Relaxed structures: Ba2RhNi

Films of Ba2RhNi with (11-20) faces were cut to different thicknesses. Each has the bulk's composition, and bare surfaces. The in-plane lattice was held at the bulk's, and all atoms relaxed.

Ba2RhNi (R3m), spin-polarized, relaxed in r2SCAN+rVV10:
{"group": "R3m", "cell": {"a": 4.261, "c": 25.177}, "sites": [["Ba", "3a", 0, 0, 0.0008], ["Ba", "3a", 0, 0, 0.8387], ["Ni", "3a", 0, 0, 0.5866], ["Rh", "3a", 0, 0, 0.2529]]}

The (11-20) surface of Ba2RhNi (R3m), 4.2 Å film, spin-polarized, relaxed in r2SCAN:
8
Lattice="8.9083 0.0309 0 -2.0902 7.1295 0 0 0 15.1216" pbc="T T F"
Ni 4.718 7.026 6.14
Ba 3.835 2.824 6.439
Ba 7.671 4.101 6.436
Rh 6.276 1.678 7.558
Rh 5.23 5.243 7.564
Ba 8.716 0.536 8.686
Ba 2.79 6.389 8.683
Ni 5.763 3.461 8.982

The (11-20) surface of Ba2RhNi (R3m), 4.2 Å film, spin-polarized, relaxed in PBEsol:
8
Lattice="8.708 0 0 -2.0677 7.0527 0 0 0 15.1216" pbc="T T F"
Ni 4.582 6.928 6.13
Ba 3.711 2.816 6.485
Ba 7.516 3.986 6.485
Rh 6.131 1.638 7.56
Rh 5.097 5.164 7.561
Ba 8.55 0.46 8.637
Ba 2.677 6.343 8.637
Ni 5.616 3.401 8.992

The (11-20) surface of Ba2RhNi (R3m), 4.2 Å film, spin-polarized, relaxed in r2SCAN+rVV10:
8
Lattice="8.7455 0.0005 0 -2.0762 7.0818 0 0 0 15.1216" pbc="T T F"
Ni 4.618 6.961 6.133
Ba 3.727 2.772 6.42
Ba 7.541 4.056 6.417
Rh 6.15 1.643 7.559
Rh 5.112 5.184 7.562
Ba 8.579 0.516 8.705
Ba 2.689 6.313 8.701
Ni 5.656 3.42 8.989

The (11-20) surface of Ba2RhNi (R3m), 6.4 Å film, spin-polarized, relaxed in r2SCAN:
12
Lattice="8.9083 0.0309 0 -2.0902 7.1295 0 0 0 17.2433" pbc="T T F"
Ba 3.989 2.518 6.361
Ba 7.743 3.642 6.363
Ni 6.606 0.573 6.709
Rh 5.194 5.389 6.733
Ba 0.049 0.052 8.622
Rh 6.195 1.853 8.622
Ni 5.595 4.072 8.622
Ba 2.824 5.943 8.622
Ni 6.606 0.573 10.534
Rh 5.194 5.389 10.51
Ba 3.989 2.518 10.883
Ba 7.743 3.642 10.88

The (11-20) surface of Ba2RhNi (R3m), 6.4 Å film, spin-polarized, relaxed in PBEsol:
12
Lattice="8.708 0 0 -2.0677 7.0527 0 0 0 17.2433" pbc="T T F"
Ba 3.878 2.479 6.402
Ba 7.569 3.558 6.398
Ni 6.455 0.555 6.701
Rh 5.062 5.296 6.71
Ba 0.035 0.044 8.622
Rh 6.04 1.814 8.622
Ni 5.46 4.017 8.622
Ba 2.752 5.874 8.622
Ni 6.455 0.555 10.542
Rh 5.062 5.296 10.533
Ba 3.878 2.479 10.842
Ba 7.569 3.558 10.846

The (11-20) surface of Ba2RhNi (R3m), 8.5 Å film, spin-polarized, relaxed in r2SCAN:
16
Lattice="8.9083 0.0309 0 -2.0902 7.1295 0 0 0 19.3649" pbc="T T F"
Ba 3.999 2.558 6.329
Ba 7.711 3.673 6.321
Ni 6.614 0.54 6.596
Rh 5.208 5.349 6.788
Ba 0.057 0.042 8.541
Rh 6.223 1.844 8.507
Ba 2.811 5.962 8.535
Ni 5.56 4.131 8.79
Ni 6.605 0.566 10.575
Ba 3.856 2.398 10.83
Ba -0.988 3.606 10.823
Rh 5.178 5.408 10.858
Rh 6.253 1.784 12.577
Ni 5.569 4.104 12.769
Ba 8.756 0.109 13.044
Ba 2.954 6.123 13.036

The (11-20) surface of Ba2RhNi (R3m), 8.5 Å film, spin-polarized, relaxed in PBEsol:
16
Lattice="8.708 0 0 -2.0677 7.0527 0 0 0 19.3649" pbc="T T F"
Ba 3.901 2.518 6.408
Ba 7.546 3.529 6.409
Ni 6.428 0.562 6.656
Rh 5.082 5.285 6.758
Ba 0.047 0.031 8.53
Ba 2.739 5.88 8.533
Rh 6.062 1.815 8.614
Ni 5.436 4.061 8.759
Ni 6.47 0.535 10.606
Ba 3.773 2.354 10.831
Ba -0.987 3.558 10.834
Rh 5.028 5.342 10.751
Rh 6.116 1.759 12.607
Ni 5.395 4.089 12.708
Ba 8.58 0.002 12.956
Ba 2.867 6.044 12.957

The (11-20) surface of Ba2RhNi (R3m), 8.5 Å film, spin-polarized, relaxed in r2SCAN+rVV10:
16
Lattice="8.7455 0.0005 0 -2.0762 7.0818 0 0 0 19.3649" pbc="T T F"
Ba 3.886 2.512 6.327
Ba 7.585 3.635 6.316
Ni 6.492 0.518 6.596
Rh 5.095 5.287 6.795
Rh 6.102 1.805 8.511
Ba 2.71 5.895 8.545
Ba 0.087 0.052 8.552
Ni 5.446 4.08 8.798
Ni 6.484 0.539 10.567
Ba 3.748 2.354 10.82
Ba -0.951 3.593 10.813
Rh 5.064 5.346 10.854
Rh 6.133 1.746 12.57
Ni 5.454 4.058 12.769
Ba 8.623 0.094 13.049
Ba 2.848 6.053 13.038
